Tetragonal Na5NiSN2 from first principles

This crystal was modelled from Na5NiSO2 (P4/mmm) by replacing O by N.

How was it computed?
PBEsol: plane-wave DFT (VASP), gave the structure

Computing times, on virtual CPUs of a shared server
Method | k-points | One run
PBEsol (VASP) | 7×7×4 | 2.7 min on 2 CPUs
r2SCAN (VASP) | 7×7×4 | 8.9 min on 4 CPUs
One run is the wall time to compute the 9-atom cell from scratch, at fixed geometry with those k-points, plus any analysis of its bands, orbitals and charges, which differs between methods.

The density of states is a broadened average over interpolated bands, and can be 20% or more from the value at the Fermi level itself. The formation energy's elemental references include the S8 molecule. Bulk Na5NiSN2 was computed with parallel spins. At its relaxed geometry under PBEsol, one antiparallel start ends about 20 meV per magnetic atom higher, and no other order was tried.

What does the calculation predict?
Method | Formation energy (eV/atom) | Spin moment per atom (μB) | Volume per atom (Å³) | Density of states at E_F (states/eV per atom)
PBEsol | −0.240 | 0.11 | 19.50 | 0.51

It has no band gap in PBEsol, and the states at the Fermi level are mainly Ni d and N p.

Where are the atoms?
data_Na5NiSN2
_symmetry_space_group_name_H-M 'P4/mmm'
_symmetry_Int_Tables_number 123
_cell_length_a 4.676
_cell_length_b 4.676
_cell_length_c 8.027
_cell_angle_alpha 90
_cell_angle_beta 90
_cell_angle_gamma 90
loop_
_atom_site_label
_atom_site_fract_x
_atom_site_fract_y
_atom_site_fract_z
N1 0 0 0.2082
Na1 0 0.5 0.2526
Na2 0 0 0.5
S1 0.5 0.5 0.5
Ni1 0 0 0